Computed properties of Co4Al4SiGe (C2/m)

This crystal was built from Co2Al2Si (P-3m1) by replacing 50% of the Si by Ge in an ordered pattern.

Structure relaxed by r2SCAN in a DFT program. Relaxed separately: the hybrid HSE06, PBEsol and the machine-learned potential PET-OMat-S.

Computing times, on virtual CPUs of a shared Intel Xeon server
Method | k-points | One run
r2SCAN | 9×9×9 | 3.1 min on 1 CPU
PBEsol | 9×9×9 | 2.6 min on 1 CPU
r2SCAN (second run) | 9×9×9 | 62 s on 2 CPUs
HSE06 | 9×9×9 | 80 s on 12 CPUs
HSE12 | 9×9×9 | 86 s on 12 CPUs
PET-OMat-S | n/a | under 1 s on 1 CPU
One run is the wall time to compute the 10-atom cell from scratch, at fixed geometry with those k-points, plus any analysis of its bands, orbitals and charges, which differs between methods.

The properties listed below are for a state with no moment on Co. HSE06 tends to make a metal's bands too wide and its moments too large, so a GGA is often nearer to measurement. The density of states is a broadened average over interpolated bands, and can be 20% or more from the value at the Fermi level itself.

Property | Method and value
Formation energy (eV/atom) | r2SCAN gives −0.393, HSE06 gives −0.266, PBEsol gives −0.519, PET-OMat-S gives −0.480
Volume per atom (Å³) | r2SCAN gives 12.94, HSE06 gives 12.76, PBEsol gives 12.91, PET-OMat-S gives 13.30
Bulk modulus (GPa) | PBEsol gives 168, PET-OMat-S gives 150
Density of states within 0.4 eV of E_F (states/eV per atom) | r2SCAN gives 0.57, HSE06 gives 0.43, PBEsol gives 0.59
Shear modulus (GPa) | PBEsol gives 97, PET-OMat-S gives 85
Debye temperature from elasticity (K) | PBEsol gives 582, PET-OMat-S gives 546

It has no band gap in r2SCAN, and the states at the Fermi level are mainly Co d. It has none in HSE06 or HSE12 either.

At 0 K, r2SCAN finds no imaginary vibration at the zone centre.

Monoclinic, C2/m (No. 12), with a = 11.914 Å, b = 3.901 Å, c = 6.766 Å, β = 124.6°
Al 4i (0.3218, 0, 0.652), 4i (0.8208, 0, 0.158)
Ge 2a (0, 0, 0)
Si 2d (0, 1/2, 1/2)
Co 4i (0.0696, 0, 0.407), 4i (0.4301, 0, 0.101)